Crystal record: La3Ge (Pm-3m)

La3Ge was built from La3Sn (Pm-3m) by replacing Sn by Ge.

Method
Structure relaxed by PBEsol in our DFT code. Relaxed separately: the machine-learned potential PET-MAD-S 1.6.

Computing times, on virtual CPUs of a shared AMD EPYC server
Method | k-points | One run
PBEsol (our DFT code) | 7×7×7 | 11 s on 1 CPU
r2SCAN (our DFT code) | 7×7×7 | 15 s on 1 CPU
mTASK (VASP) | 7×7×7 | not given
HSE06 (our DFT code) | 6×6×6 | 44 s on 2 CPUs
PET-MAD-S 1.6 | n/a | under 1 s on 1 CPU
One run is the wall time to compute the 4-atom cell from scratch, at fixed geometry with those k-points, plus any analysis of its bands, orbitals and charges, which differs between methods.

PBEsol: This metal's phonons change too much with the k-mesh or smearing to give. The plasma energy is the unscreened one, from the bands' slopes on the Fermi surface, which was sampled on a fine grid of its own, and not on the k-mesh. It is not the plasmon's energy, which is shifted by transitions between bands. Among metals that have been measured, Drude fits to optical data mostly come within 10% of such values for simple and noble metals. They are up to about 40% lower for transition metals and their compounds, and lower still for strongly correlated ones. The product ρλ of resistivity and mean free path follows from the Fermi surface alone, which was sampled on a fine grid of its own, and not on the k-mesh. It assumes one mean free path λ for all electrons, and gives neither ρ nor λ by itself. The smaller it is, the less resistivity a thin film's or wire's surfaces add. As a guide to real films it is rough: among metals that have been measured, fits to resistivity against thickness match it for some, and are larger for most, at times tenfold.

Structure
The crystal is cubic (Pm-3m). Its primitive cell in POSCAR format:
La3Ge
1.0
4.7983 0 0
0 4.7983 0
0 0 4.7983
Ge La
1 3
Direct
0 0 0
0 0.5 0.5
0.5 0 0.5
0.5 0.5 0

Stability
At 0 K, PBEsol finds no imaginary vibration in a supercell of 108 atoms, though r2SCAN in our DFT code finds an imaginary vibration in a supercell of 32 atoms, which may only come from too few k-points.

Properties
Property | Method and value
Formation energy (eV/atom) | PBEsol gives −0.435, PET-MAD-S 1.6 gives −0.387
Volume per atom (Å³) | PBEsol gives 27.62, PET-MAD-S 1.6 gives 29.20
Drude plasma energy (mean over directions), in eV | PBEsol gives 4.76
Resistivity times mean free path, ρλ (mean over directions), in 10⁻¹⁶ Ω m² | PBEsol gives 9.5

It has no band gap in PBEsol, and the states at the Fermi level are mainly La d. It has none in HSE06 either. PBEsol in the program GPAW has no result, as it didn't converge within the allowed steps.